Relaxed structures: Sn5As4P

Films of Sn5As4P were cut with (001), (100) or (110) faces. Each has the bulk's composition, and bare surfaces. Indices refer to the conventional cell of the ordered crystal (I4/mmm). On the cubic axes of the simpler crystal in which P and As aren't told apart, (001) is of the type {100}, (100) is of the type {110} and (110) is of the type {100}. The in-plane lattice was held at the bulk's, and all atoms relaxed.

Sn5As4P (I4/mmm), relaxed in PBEsol:
{"group": "I4/mmm", "cell": {"a": 4.01, "c": 28.439}, "sites": [["As", "4e", 0, 0, 0.0996], ["As", "4e", 0, 0, 0.3009], ["P", "2b", 0, 0, 0.5], ["Sn", "2a", 0, 0, 0], ["Sn", "4e", 0, 0, 0.2006], ["Sn", "4e", 0, 0, 0.4029]]}

The (001) surface of Sn5As4P (I4/mmm), 14.2 Å film, relaxed in r2SCAN:
10
Lattice="4.0377 0 0 0 4.0377 0 0 0 24.4072" pbc="T T F"
As 0 0 6.56
Sn 2.019 2.019 6.617
Sn 0 0 9.378
As 2.019 2.019 9.362
P 0 0 12.204
Sn 2.019 2.019 12.204
Sn 0 0 15.029
As 2.019 2.019 15.045
As 0 0 17.847
Sn 2.019 2.019 17.79

The (001) surface of Sn5As4P (I4/mmm), 14.2 Å film, relaxed in PBEsol:
10
Lattice="4.0105 0 0 0 4.0105 0 0 0 24.4072" pbc="T T F"
As 0 0 6.577
Sn 2.005 2.005 6.653
Sn 0 0 9.397
As 2.005 2.005 9.383
P 0 0 12.204
Sn 2.005 2.005 12.204
Sn 0 0 15.01
As 2.005 2.005 15.024
As 0 0 17.83
Sn 2.005 2.005 17.754

The (100) surface of Sn5As4P (I4/mmm), 8.0 Å film, relaxed in r2SCAN:
40
Lattice="28.6309 0 0 0 4.0377 0 0 0 19.0151" pbc="T T F"
As 5.624 2.019 6.103
As 23.007 2.019 6.103
P 0 2.019 6.19
As 11.744 2.019 6.162
As 16.887 2.019 6.162
Sn 2.803 2.019 6.743
Sn 8.487 2.019 6.659
Sn 20.144 2.019 6.659
Sn 25.828 2.019 6.743
Sn 14.315 2.019 7.01
Sn 0 0 7.873
Sn 5.673 0 7.951
Sn 11.516 0 7.997
Sn 17.115 0 7.997
Sn 22.958 0 7.951
As 8.669 0 8.465
As 19.962 0 8.465
As 2.75 0 8.564
P 14.315 0 8.614
As 25.881 0 8.564
P 0 2.019 10.401
As 11.565 2.019 10.451
As 17.065 2.019 10.451
As 5.646 2.019 10.551
As 22.985 2.019 10.551
Sn 2.8 2.019 11.018
Sn 25.831 2.019 11.018
Sn 8.643 2.019 11.064
Sn 14.315 2.019 11.142
Sn 19.988 2.019 11.064
Sn 0 0 12.005
Sn 11.513 0 12.272
Sn 17.118 0 12.272
Sn 5.829 0 12.356
Sn 22.802 0 12.356
P 14.315 0 12.825
As 2.572 0 12.854
As 8.692 0 12.912
As 19.939 0 12.912
As 26.059 0 12.854

The (100) surface of Sn5As4P (I4/mmm), 8.0 Å film, relaxed in PBEsol:
40
Lattice="28.4395 0 0 0 4.0105 0 0 0 19.0151" pbc="T T F"
As 5.646 2.005 6.105
As 22.794 2.005 6.105
As 11.521 2.005 6.175
As 16.918 2.005 6.175
P 0 2.005 6.413
Sn 2.802 2.005 6.79
Sn 8.504 2.005 6.765
Sn 19.936 2.005 6.765
Sn 25.638 2.005 6.79
Sn 14.22 2.005 6.914
Sn 5.695 0 7.97
Sn 11.439 0 8.041
Sn 17 0 8.041
Sn 22.744 0 7.97
Sn 0 0 8.111
As 2.793 0 8.623
As 8.559 0 8.595
P 14.22 0 8.575
As 19.88 0 8.595
As 25.646 0 8.623
P 0 2.005 10.44
As 5.66 2.005 10.421
As 11.426 2.005 10.392
As 17.013 2.005 10.392
As 22.779 2.005 10.421
Sn 14.22 2.005 10.904
Sn 2.78 2.005 10.974
Sn 8.524 2.005 11.045
Sn 19.915 2.005 11.045
Sn 25.659 2.005 10.974
Sn 0 0 12.101
Sn 5.716 0 12.25
Sn 11.418 0 12.225
Sn 17.022 0 12.225
Sn 22.724 0 12.25
P 14.22 0 12.602
As 2.698 0 12.84
As 25.741 0 12.84
As 8.574 0 12.91
As 19.865 0 12.91

The (110) surface of Sn5As4P (I4/mmm), 11.3 Å film, relaxed in r2SCAN:
40
Lattice="5.7101 0 0 -2.8551 14.3155 0 0 0 21.5066" pbc="T T F"
As 0 5.702 6.228
As 2.855 8.613 6.228
As 2.855 2.818 6.258
As 0 11.497 6.258
P 0 0 6.503
Sn 0 2.775 6.602
Sn 2.855 5.732 6.571
Sn 0 8.583 6.571
Sn 2.855 11.54 6.602
Sn 2.855 0 6.65
Sn 0 5.735 9.028
Sn 2.855 8.58 9.028
Sn 2.855 2.801 9.078
Sn 0 11.515 9.078
Sn 0 0 9.19
P 2.855 0 9.291
As 0 2.852 9.339
As 2.855 5.715 9.301
As 0 8.6 9.301
As 2.855 11.464 9.339
P 0 0 12.216
As 2.855 2.852 12.168
As 0 5.715 12.206
As 2.855 8.6 12.206
As 0 11.464 12.168
Sn 2.855 0 12.316
Sn 0 2.801 12.428
Sn 2.855 11.515 12.428
Sn 2.855 5.735 12.478
Sn 0 8.58 12.478
Sn 0 0 14.856
Sn 2.855 2.775 14.905
Sn 0 5.732 14.935
Sn 2.855 8.583 14.935
Sn 0 11.54 14.905
P 2.855 0 15.004
As 0 2.818 15.249
As 2.855 11.497 15.249
As 2.855 5.702 15.278
As 0 8.613 15.278

The (110) surface of Sn5As4P (I4/mmm), 11.3 Å film, relaxed in PBEsol:
40
Lattice="5.6716 0 0 -2.8358 14.2197 0 0 0 21.5066" pbc="T T F"
As 0 5.66 6.237
As 2.836 8.559 6.237
As 2.836 2.806 6.251
As 0 11.413 6.251
P 0 0 6.533
Sn 2.836 5.695 6.625
Sn 0 8.525 6.625
Sn 2.836 0 6.687
Sn 0 2.76 6.656
Sn 2.836 11.459 6.656
Sn 0 5.698 9.033
Sn 2.836 8.521 9.033
Sn 2.836 2.782 9.065
Sn 0 11.438 9.065
Sn 0 0 9.219
P 2.836 0 9.326
As 0 2.836 9.394
As 2.836 5.672 9.356
As 0 8.548 9.356
As 2.836 11.383 9.394
As 2.836 2.836 12.113
As 0 11.383 12.113
P 0 0 12.181
As 0 5.672 12.151
As 2.836 8.548 12.151
Sn 2.836 0 12.288
Sn 0 2.782 12.442
Sn 2.836 11.438 12.442
Sn 2.836 5.698 12.473
Sn 0 8.521 12.473
Sn 0 0 14.819
Sn 2.836 2.76 14.85
Sn 0 5.695 14.882
Sn 2.836 8.525 14.882
Sn 0 11.459 14.85
P 2.836 0 14.974
As 0 2.806 15.255
As 2.836 5.66 15.27
As 0 8.559 15.27
As 2.836 11.413 15.255
